Relaxed structures: ScZrP2

One point defect at a time was put into ScZrP2: Sc vacancy; Zr vacancy; N interstitial. The perfect cell has 52 atoms. Its lattice was held, and the atoms relaxed.

A neutral Sc vacancy in ScZrP2 (R-3m), 52-atom cell, relaxed in r2SCAN:
{"group": "R-3", "cell": {"a": 13.485, "c": 18.409}, "sites": [["P", "6c", 0, 0, 0.2502], ["P", "18f", 0.0256, 0.4359, 0.4164], ["P", "18f", 0.0258, 0.4357, 0.917], ["P", "18f", 0.0509, 0.8723, 0.0834], ["P", "18f", 0.0517, 0.8719, 0.584], ["Sc", "18f", 0.0285, 0.4383, 0.6666], ["Sc", "18f", 0.0513, 0.8716, 0.333], ["Zr", "3b", 0, 0, 0.5], ["Zr", "18f", 0.026, 0.4355, 0.1665], ["Zr", "18f", 0.0508, 0.8728, 0.8348]]}

A neutral Sc vacancy in ScZrP2 (R-3m), 52-atom cell, relaxed in PBEsol:
{"group": "R-3", "cell": {"a": 13.323, "c": 18.2}, "sites": [["P", "6c", 0, 0, 0.2507], ["P", "18f", 0.0258, 0.5897, 0.4161], ["P", "18f", 0.0259, 0.5903, 0.9173], ["P", "18f", 0.0502, 0.1759, 0.0819], ["P", "18f", 0.0514, 0.18, 0.5841], ["Sc", "18f", 0.0279, 0.5902, 0.6667], ["Sc", "18f", 0.0512, 0.1796, 0.3331], ["Zr", "3b", 0, 0, 0.5], ["Zr", "18f", 0.0251, 0.5897, 0.1668], ["Zr", "18f", 0.051, 0.1784, 0.8345]]}

A neutral Zr vacancy in ScZrP2 (R-3m), 52-atom cell, relaxed in r2SCAN:
{"group": "R-3", "cell": {"a": 13.485, "c": 18.409}, "sites": [["P", "6c", 0, 0, 0.2495], ["P", "18f", 0.0256, 0.4363, 0.4171], ["P", "18f", 0.026, 0.4359, 0.9166], ["P", "18f", 0.0511, 0.8714, 0.5834], ["P", "18f", 0.0512, 0.8716, 0.0831], ["Sc", "3b", 0, 0, 0.5], ["Sc", "18f", 0.0259, 0.4358, 0.1668], ["Sc", "18f", 0.0508, 0.8728, 0.8347], ["Zr", "18f", 0.0303, 0.4388, 0.6667], ["Zr", "18f", 0.0508, 0.8714, 0.333]]}

A neutral Zr vacancy in ScZrP2 (R-3m), 52-atom cell, relaxed in PBEsol:
{"group": "R-3", "cell": {"a": 13.323, "c": 18.2}, "sites": [["P", "6c", 0, 0, 0.2507], ["P", "18f", 0.0258, 0.5894, 0.9175], ["P", "18f", 0.0261, 0.5902, 0.4161], ["P", "18f", 0.0503, 0.1765, 0.582], ["P", "18f", 0.0509, 0.18, 0.0827], ["Sc", "3a", 0, 0, 0], ["Sc", "18f", 0.025, 0.5895, 0.667], ["Sc", "18f", 0.0509, 0.1784, 0.3344], ["Zr", "18f", 0.0292, 0.5911, 0.1668], ["Zr", "18f", 0.0506, 0.1793, 0.8332]]}

A neutral N interstitial in ScZrP2 (R-3m), 52-atom cell, relaxed in r2SCAN:
{"group": "R3", "cell": {"a": 13.485, "c": 18.409}, "sites": [["N", "3a", 0, 0, 0.1764], ["P", "3a", 0, 0, 0.2695], ["P", "3a", 0, 0, 0.7491], ["P", "9b", 0.0248, 0.4355, 0.4167], ["P", "9b", 0.0265, 0.4367, 0.9164], ["P", "9b", 0.0506, 0.8717, 0.583], ["P", "9b", 0.0525, 0.8678, 0.0783], ["P", "9b", 0.104, 0.7438, 0.9163], ["P", "9b", 0.1044, 0.7417, 0.417], ["P", "9b", 0.1803, 0.052, 0.9172], ["P", "9b", 0.1804, 0.0514, 0.4169], ["Sc", "3a", 0, 0, 0.9983], ["Sc", "9b", 0.0241, 0.4342, 0.6652], ["Sc", "9b", 0.0539, 0.8667, 0.3384], ["Sc", "9b", 0.1013, 0.7445, 0.6653], ["Sc", "9b", 0.1785, 0.0509, 0.6658], ["Zr", "3a", 0, 0, 0.4992], ["Zr", "9b", 0.0259, 0.4371, 0.167], ["Zr", "9b", 0.0505, 0.8732, 0.8332], ["Zr", "9b", 0.102, 0.7446, 0.1658], ["Zr", "9b", 0.1758, 0.0503, 0.1663]]}

A neutral N interstitial in ScZrP2 (R-3m), 52-atom cell, relaxed in PBEsol:
{"group": "R3", "cell": {"a": 13.323, "c": 18.2}, "sites": [["N", "3a", 0, 0, 0.8266], ["P", "3a", 0, 0, 0.2515], ["P", "3a", 0, 0, 0.7322], ["P", "9b", 0.0262, 0.5893, 0.4169], ["P", "9b", 0.0295, 0.5918, 0.917], ["P", "9b", 0.0515, 0.1803, 0.5842], ["P", "9b", 0.0521, 0.1804, 0.0826], ["P", "9b", 0.1024, 0.3586, 0.9173], ["P", "9b", 0.1031, 0.3593, 0.4169], ["P", "9b", 0.1787, 0.1282, 0.4172], ["P", "9b", 0.1846, 0.1322, 0.9221], ["Sc", "3a", 0, 0, 0.0018], ["Sc", "9b", 0.0232, 0.5886, 0.6683], ["Sc", "9b", 0.0509, 0.1784, 0.3346], ["Sc", "9b", 0.1008, 0.3575, 0.6682], ["Sc", "9b", 0.1872, 0.1334, 0.6624], ["Zr", "3a", 0, 0, 0.5015], ["Zr", "9b", 0.0242, 0.589, 0.168], ["Zr", "9b", 0.0506, 0.1773, 0.8338], ["Zr", "9b", 0.104, 0.3593, 0.1668], ["Zr", "9b", 0.1773, 0.1266, 0.167]]}
